Relaxed structures: Li2BiAsO6

One point defect at a time was put into Li2BiAsO6: Li-on-As antisite; Bi interstitial. The perfect cell has 40 atoms. Its lattice was held, and the atoms relaxed.

A neutral Li-on-As antisite in Li2BiAsO6 (R3), 40-atom cell, spin-polarized, relaxed in PBE (VASP):
{"group": "R3", "cell": {"a": 10.497, "c": 14.505}, "sites": [["As", "9b", 0.003, 0.5024, 0.6604], ["Bi", "3a", 0, 0, 0.3424], ["Bi", "9b", 0.0101, 0.5047, 0.346], ["Li", "3a", 0, 0, 0.1098], ["Li", "3a", 0, 0, 0.661], ["Li", "3a", 0, 0, 0.8544], ["Li", "9b", 0.0105, 0.5016, 0.1197], ["Li", "9b", 0.0158, 0.5099, 0.864], ["O", "9b", 0.0024, 0.3629, 0.7458], ["O", "9b", 0.009, 0.6919, 0.924], ["O", "9b", 0.0095, 0.1907, 0.9261], ["O", "9b", 0.0222, 0.8309, 0.0763], ["O", "9b", 0.1626, 0.1455, 0.7457], ["O", "9b", 0.1682, 0.692, 0.0771], ["O", "9b", 0.1745, 0.0178, 0.6013], ["O", "9b", 0.18, 0.03, 0.2574]]}

A neutral Bi interstitial in Li2BiAsO6 (R3), 40-atom cell, spin-polarized, relaxed in PBE (VASP):
41
Lattice="0 -6.0603 -4.8349 -5.2483 3.0301 -4.8349 5.2483 3.0301 -4.8349" pbc="T T T"
Li -0.502 -0.013 -12.451
Li 1.902 0.348 -11.562
O 1.038 -1.182 -10.756
O -1.582 -0.049 -10.781
O 0.711 1.676 -10.716
As -2.619 -1.212 -9.777
As 0.008 3.114 -9.767
As 2.615 -1.471 -9.737
Bi 0.027 0.118 -9.363
O 4.08 -1.789 -8.773
O 1.758 -2.734 -8.621
O -3.543 -2.376 -8.559
O -3.057 0.114 -8.591
O -0.791 4.425 -8.592
O -1.077 -1.436 -8.523
O 1.955 -0.161 -8.488
O -0.757 1.879 -8.533
O 1.352 3.125 -8.51
Li 2.459 1.716 -7.826
Li -2.483 1.744 -7.708
Li 0.098 -2.687 -7.555
Li -2.242 -0.723 -7.093
Li 0.039 3.161 -6.778
Li 2.469 -1.392 -6.609
O 2.981 3.131 -6.092
O -1.569 0.585 -6.004
O -4.334 1.301 -5.957
O 0.947 1.353 -6.007
O 1.151 -3.856 -5.935
O -1.738 -3.31 -5.947
O 0.457 -1.267 -5.889
O 3.698 0.204 -5.939
O -2.128 3.382 -5.919
As -0.105 0.193 -5.051
Bi 2.568 1.572 -4.652
Bi -2.634 1.778 -4.449
Bi -0.036 -2.839 -4.232
O -0.485 1.671 -3.781
O -1.024 -0.753 -3.734
O 1.49 0.027 -3.708
Bi -0.033 0.347 -1.885
